Relaxed structures: YIrSi3

In YIrSi3, one Si atom in 15 (5-fold site) was replaced by Ga, Ge or As. All runs used one cell of 25 atoms, in which the atoms and the lattice relaxed.

YIrSi3 (I4mm), relaxed in r2SCAN:
{"group": "I4mm", "cell": {"a": 4.174, "c": 9.783}, "sites": [["Ir", "2a", 0, 0, 0.6541], ["Si", "2a", 0, 0, 0.4166], ["Si", "4b", 0, 0.5, 0.2662], ["Y", "2a", 0, 0, 0.9993]]}

YIrSi3 (I4mm), relaxed in HSE06:
{"group": "I4mm", "cell": {"a": 4.161, "c": 9.776}, "sites": [["Ir", "2a", 0, 0, 0.6543], ["Si", "2a", 0, 0, 0.4176], ["Si", "4b", 0, 0.5, 0.2657], ["Y", "2a", 0, 0, 0.9989]]}

Ga substituting for Si (5-fold site) in YIrSi3 (I4mm), 1 in 15, relaxed in r2SCAN:
{"group": "I4", "cell": {"a": 9.338, "c": 9.836}, "sites": [["Ga", "2a", 0, 0, 0.5849], ["Ir", "2a", 0, 0, 0.3386], ["Ir", "8c", 0.1005, 0.3015, 0.8466], ["Si", "4b", 0, 0.5, 0.234], ["Si", "8c", 0.0995, 0.7993, 0.2325], ["Si", "8c", 0.1001, 0.3007, 0.0828], ["Si", "8c", 0.1029, 0.7941, 0.7365], ["Y", "2a", 0, 0, 0.9992], ["Y", "8c", 0.1005, 0.2997, 0.501]]}

Ga substituting for Si (5-fold site) in YIrSi3 (I4mm), 1 in 15, relaxed in PBEsol:
{"group": "I4", "cell": {"a": 9.292, "c": 9.794}, "sites": [["Ga", "2a", 0, 0, 0.5853], ["Ir", "2a", 0, 0, 0.3393], ["Ir", "8c", 0.1007, 0.3015, 0.847], ["Si", "4b", 0, 0.5, 0.2337], ["Si", "8c", 0.0993, 0.7992, 0.2322], ["Si", "8c", 0.1003, 0.3007, 0.0832], ["Si", "8c", 0.1024, 0.795, 0.7364], ["Y", "2a", 0, 0, 0.9989], ["Y", "8c", 0.1006, 0.3, 0.5006]]}

Ga substituting for Si (5-fold site) in YIrSi3 (I4mm), 1 in 15, relaxed in HSE06:
{"group": "I4", "cell": {"a": 9.31, "c": 9.834}, "sites": [["Ga", "2a", 0, 0, 0.5834], ["Ir", "2a", 0, 0, 0.3379], ["Ir", "8c", 0.1005, 0.3016, 0.8464], ["Si", "4b", 0, 0.5, 0.2345], ["Si", "8c", 0.0992, 0.799, 0.2331], ["Si", "8c", 0.1005, 0.3009, 0.0818], ["Si", "8c", 0.1025, 0.795, 0.7369], ["Y", "2a", 0, 0, 0.9999], ["Y", "8c", 0.1007, 0.3001, 0.5013]]}

Ge substituting for Si (5-fold site) in YIrSi3 (I4mm), 1 in 15, relaxed in r2SCAN:
{"group": "I4", "cell": {"a": 9.356, "c": 9.809}, "sites": [["Ge", "2a", 0, 0, 0.5858], ["Ir", "2a", 0, 0, 0.3409], ["Ir", "8c", 0.1007, 0.3008, 0.8455], ["Si", "4b", 0, 0.5, 0.2338], ["Si", "8c", 0.0997, 0.8, 0.2324], ["Si", "8c", 0.1, 0.2999, 0.0825], ["Si", "8c", 0.1038, 0.7918, 0.7367], ["Y", "2a", 0, 0, 0.9997], ["Y", "8c", 0.0998, 0.3007, 0.5016]]}

Ge substituting for Si (5-fold site) in YIrSi3 (I4mm), 1 in 15, relaxed in PBEsol:
{"group": "I4", "cell": {"a": 9.31, "c": 9.767}, "sites": [["Ge", "2a", 0, 0, 0.5865], ["Ir", "2a", 0, 0, 0.3417], ["Ir", "8c", 0.1007, 0.3008, 0.846], ["Si", "4b", 0, 0.5, 0.2334], ["Si", "8c", 0.0993, 0.7997, 0.2322], ["Si", "8c", 0.1001, 0.2999, 0.0828], ["Si", "8c", 0.1034, 0.7927, 0.7364], ["Y", "2a", 0, 0, 0.9996], ["Y", "8c", 0.1, 0.3009, 0.5011]]}

Ge substituting for Si (5-fold site) in YIrSi3 (I4mm), 1 in 15, relaxed in HSE06:
{"group": "I4", "cell": {"a": 9.328, "c": 9.801}, "sites": [["Ge", "2a", 0, 0, 0.5847], ["Ir", "2a", 0, 0, 0.3407], ["Ir", "8c", 0.1007, 0.3008, 0.8453], ["Si", "4b", 0, 0.5, 0.2343], ["Si", "8c", 0.0992, 0.7997, 0.2329], ["Si", "8c", 0.1004, 0.3, 0.0816], ["Si", "8c", 0.1032, 0.7931, 0.737], ["Y", "2a", 0, 0, 0.0003], ["Y", "8c", 0.1, 0.301, 0.5017]]}

As substituting for Si (5-fold site) in YIrSi3 (I4mm), 1 in 15, relaxed in r2SCAN:
{"group": "I4", "cell": {"a": 9.378, "c": 9.793}, "sites": [["As", "2a", 0, 0, 0.5857], ["Ir", "2a", 0, 0, 0.341], ["Ir", "8c", 0.1011, 0.3002, 0.8444], ["Si", "4b", 0, 0.5, 0.2335], ["Si", "8c", 0.0999, 0.2995, 0.0818], ["Si", "8c", 0.1003, 0.8008, 0.2314], ["Si", "8c", 0.1066, 0.7852, 0.7387], ["Y", "2a", 0, 0, 0.9994], ["Y", "8c", 0.0987, 0.3011, 0.5026]]}

As substituting for Si (5-fold site) in YIrSi3 (I4mm), 1 in 15, relaxed in PBEsol:
{"group": "I4", "cell": {"a": 9.332, "c": 9.742}, "sites": [["As", "2a", 0, 0, 0.5875], ["Ir", "2a", 0, 0, 0.3426], ["Ir", "8c", 0.1009, 0.3001, 0.8448], ["Si", "4b", 0, 0.5, 0.2331], ["Si", "8c", 0.0993, 0.8004, 0.2317], ["Si", "8c", 0.0999, 0.2994, 0.0822], ["Si", "8c", 0.1057, 0.7874, 0.7376], ["Y", "2a", 0, 0, 0], ["Y", "8c", 0.0991, 0.3015, 0.5017]]}

As substituting for Si (5-fold site) in YIrSi3 (I4mm), 1 in 15, relaxed in HSE06:
{"group": "I4", "cell": {"a": 9.347, "c": 9.779}, "sites": [["As", "2a", 0, 0, 0.5857], ["Ir", "2a", 0, 0, 0.3415], ["Ir", "8c", 0.1009, 0.3, 0.8442], ["Si", "4b", 0, 0.5, 0.2338], ["Si", "8c", 0.0995, 0.8005, 0.2323], ["Si", "8c", 0.1007, 0.2998, 0.0811], ["Si", "8c", 0.1055, 0.7878, 0.7382], ["Y", "2a", 0, 0, 0.0005], ["Y", "8c", 0.0993, 0.3016, 0.5025]]}
